Relaxed structures: C10H6Tl2F4N4

Hydrostatic pressure was applied to C10H6Tl2F4N4. The atoms and the lattice relaxed at each pressure.

C10H6Tl2F4N4 (C2/m), relaxed in HSE06+D3(BJ):
{"group": "C2/m", "cell": {"a": 10.447, "b": 9.454, "c": 6.67, "beta": 91.91}, "sites": [["C", "4i", 0.1744, 0, 0.991], ["C", "4i", 0.2203, 0.5, 0.3589], ["C", "4i", 0.231, 0, 0.8023], ["C", "8j", 0.1397, 0.1168, 0.1049], ["F", "8j", 0.1046, 0.3272, 0.6936], ["H", "4i", 0.1759, 0.5, 0.5016], ["H", "8j", 0.1466, 0.228, 0.0714], ["N", "8j", 0.09, 0.0714, 0.2738], ["Tl", "4h", 0, 0.2024, 0.5]]}

C10H6Tl2F4N4 (C2/m), at 1 GPa, relaxed in r2SCAN+D3(BJ):
{"group": "C2/m", "cell": {"a": 9.97, "b": 8.957, "c": 6.69, "beta": 91.2}, "sites": [["C", "4i", 0.1748, 0, 0.9789], ["C", "4i", 0.2195, 0.5, 0.3754], ["C", "4i", 0.2307, 0, 0.7882], ["C", "8j", 0.1407, 0.1239, 0.0951], ["F", "8j", 0.0998, 0.3366, 0.7141], ["H", "4i", 0.1765, 0.5, 0.5212], ["H", "8j", 0.1444, 0.2412, 0.0601], ["N", "8j", 0.0942, 0.0758, 0.2683], ["Tl", "4h", 0, 0.2124, 0.5]]}

C10H6Tl2F4N4 (C2/m), at 1 GPa, relaxed in rVV10:
{"group": "C2/m", "cell": {"a": 10.067, "b": 9.01, "c": 6.712, "beta": 91.36}, "sites": [["C", "4i", 0.1763, 0, 0.9777], ["C", "4i", 0.2168, 0.5, 0.3758], ["C", "4i", 0.233, 0, 0.7877], ["C", "8j", 0.142, 0.1239, 0.0937], ["F", "8j", 0.1021, 0.3386, 0.7195], ["H", "4i", 0.1751, 0.5, 0.5228], ["H", "8j", 0.1455, 0.2411, 0.0579], ["N", "8j", 0.095, 0.076, 0.2673], ["Tl", "4h", 0, 0.2155, 0.5]]}

C10H6Tl2F4N4 (C2/m), at 1 GPa, relaxed in HSE06+D3(BJ):
{"group": "C2/m", "cell": {"a": 10.181, "b": 9.103, "c": 6.612, "beta": 92.13}, "sites": [["C", "4i", 0.1754, 0, 0.985], ["C", "4i", 0.218, 0.5, 0.3682], ["C", "4i", 0.2325, 0, 0.7945], ["C", "8j", 0.1409, 0.1214, 0.1003], ["F", "8j", 0.1014, 0.3343, 0.7073], ["H", "4i", 0.1744, 0.5, 0.5135], ["H", "8j", 0.1461, 0.2368, 0.0655], ["N", "8j", 0.0924, 0.0741, 0.2718], ["Tl", "4h", 0, 0.2081, 0.5]]}

C10H6Tl2F4N4 (C2/m), at 2 GPa, relaxed in r2SCAN+D3(BJ):
{"group": "C2/m", "cell": {"a": 9.799, "b": 8.771, "c": 6.654, "beta": 91.01}, "sites": [["C", "4i", 0.1752, 0, 0.9754], ["C", "4i", 0.2173, 0.5, 0.381], ["C", "4i", 0.2317, 0, 0.7834], ["C", "8j", 0.1411, 0.1265, 0.0927], ["F", "8j", 0.0982, 0.3392, 0.7225], ["H", "4i", 0.1756, 0.5, 0.5294], ["H", "8j", 0.1435, 0.2461, 0.0568], ["N", "8j", 0.0954, 0.0773, 0.2677], ["Tl", "4h", 0, 0.217, 0.5]]}

C10H6Tl2F4N4 (C2/m), at 2 GPa, relaxed in rVV10:
{"group": "C2/m", "cell": {"a": 9.889, "b": 8.828, "c": 6.681, "beta": 90.96}, "sites": [["C", "4i", 0.1765, 0, 0.9737], ["C", "4i", 0.2146, 0.5, 0.3823], ["C", "4i", 0.2338, 0, 0.7822], ["C", "8j", 0.1422, 0.1265, 0.091], ["F", "8j", 0.0999, 0.3407, 0.7284], ["H", "4i", 0.1747, 0.5, 0.532], ["H", "8j", 0.1441, 0.2459, 0.0544], ["N", "8j", 0.0964, 0.0775, 0.2668], ["Tl", "4h", 0, 0.2205, 0.5]]}

C10H6Tl2F4N4 (C2/m), at 2 GPa, relaxed in HSE06+D3(BJ):
{"group": "C2/m", "cell": {"a": 9.952, "b": 8.908, "c": 6.582, "beta": 92.08}, "sites": [["C", "4i", 0.176, 0, 0.9808], ["C", "4i", 0.2163, 0.5, 0.3748], ["C", "4i", 0.2333, 0, 0.7889], ["C", "8j", 0.1415, 0.1241, 0.0971], ["F", "8j", 0.0989, 0.3378, 0.7159], ["H", "4i", 0.1729, 0.5, 0.5218], ["H", "8j", 0.1453, 0.2419, 0.0614], ["N", "8j", 0.094, 0.0757, 0.2706], ["Tl", "4h", 0, 0.2114, 0.5]]}

C10H6Tl2F4N4 (C2/m), at 3 GPa, relaxed in r2SCAN+D3(BJ):
{"group": "C2/m", "cell": {"a": 9.652, "b": 8.634, "c": 6.631, "beta": 90.8}, "sites": [["C", "4i", 0.1757, 0, 0.9727], ["C", "4i", 0.2154, 0.5, 0.3854], ["C", "4i", 0.2327, 0, 0.7798], ["C", "8j", 0.1414, 0.1285, 0.0908], ["F", "8j", 0.097, 0.3408, 0.7287], ["H", "4i", 0.1751, 0.5, 0.5357], ["H", "8j", 0.1426, 0.2498, 0.0545], ["N", "8j", 0.0963, 0.0785, 0.2672], ["Tl", "4h", 0, 0.2206, 0.5]]}

C10H6Tl2F4N4 (C2/m), at 3 GPa, relaxed in rVV10:
{"group": "C2/m", "cell": {"a": 9.735, "b": 8.685, "c": 6.664, "beta": 90.38}, "sites": [["C", "4i", 0.1767, 0, 0.9711], ["C", "4i", 0.2131, 0.5, 0.3875], ["C", "4i", 0.2346, 0, 0.7784], ["C", "8j", 0.1421, 0.1285, 0.0894], ["F", "8j", 0.0991, 0.3417, 0.7351], ["H", "4i", 0.176, 0.5, 0.5401], ["H", "8j", 0.1428, 0.2497, 0.0522], ["N", "8j", 0.0968, 0.0787, 0.2667], ["Tl", "4h", 0, 0.226, 0.5]]}

C10H6Tl2F4N4 (C2/m), at 3 GPa, relaxed in HSE06+D3(BJ):
{"group": "C2/m", "cell": {"a": 9.778, "b": 8.757, "c": 6.562, "beta": 91.96}, "sites": [["C", "4i", 0.1764, 0, 0.9774], ["C", "4i", 0.2149, 0.5, 0.3799], ["C", "4i", 0.234, 0, 0.7846], ["C", "8j", 0.1419, 0.1262, 0.0945], ["F", "8j", 0.0971, 0.34, 0.7225], ["H", "4i", 0.1718, 0.5, 0.5285], ["H", "8j", 0.1445, 0.2459, 0.0582], ["N", "8j", 0.0954, 0.0769, 0.2696], ["Tl", "4h", 0, 0.2142, 0.5]]}

C10H6Tl2F4N4 (C2/m), at 4 GPa, relaxed in r2SCAN+D3(BJ):
{"group": "C2/m", "cell": {"a": 9.528, "b": 8.519, "c": 6.614, "beta": 90.43}, "sites": [["C", "4i", 0.176, 0, 0.9706], ["C", "4i", 0.2139, 0.5, 0.3893], ["C", "4i", 0.2334, 0, 0.7768], ["C", "8j", 0.1413, 0.1302, 0.0895], ["F", "8j", 0.0964, 0.3417, 0.734], ["H", "4i", 0.1756, 0.5, 0.5419], ["H", "8j", 0.1416, 0.253, 0.0528], ["N", "8j", 0.0969, 0.0795, 0.2671], ["Tl", "4h", 0, 0.2248, 0.5]]}

C10H6Tl2F4N4 (C2/m), at 4 GPa, relaxed in rVV10:
{"group": "C2/m", "cell": {"a": 9.608, "b": 8.558, "c": 6.655, "beta": 90.42}, "sites": [["C", "4i", 0.1767, 0, 0.0312], ["C", "4i", 0.2117, 0.5, 0.6077], ["C", "4i", 0.235, 0, 0.2251], ["C", "8j", 0.1417, 0.1303, 0.9117], ["F", "8j", 0.099, 0.3419, 0.2591], ["H", "4i", 0.1783, 0.5, 0.4522], ["H", "8j", 0.1413, 0.2531, 0.9493], ["N", "8j", 0.0969, 0.0798, 0.733], ["Tl", "4h", 0, 0.2325, 0.5]]}

C10H6Tl2F4N4 (C2/m), at 4 GPa, relaxed in HSE06+D3(BJ):
{"group": "C2/m", "cell": {"a": 9.63, "b": 8.637, "c": 6.546, "beta": 91.77}, "sites": [["C", "4i", 0.1767, 0, 0.9747], ["C", "4i", 0.2139, 0.5, 0.3844], ["C", "4i", 0.2345, 0, 0.7809], ["C", "8j", 0.1421, 0.128, 0.0926], ["F", "8j", 0.0958, 0.3415, 0.7278], ["H", "4i", 0.1715, 0.5, 0.5345], ["H", "8j", 0.1436, 0.2492, 0.0557], ["N", "8j", 0.0964, 0.0779, 0.2688], ["Tl", "4h", 0, 0.2167, 0.5]]}
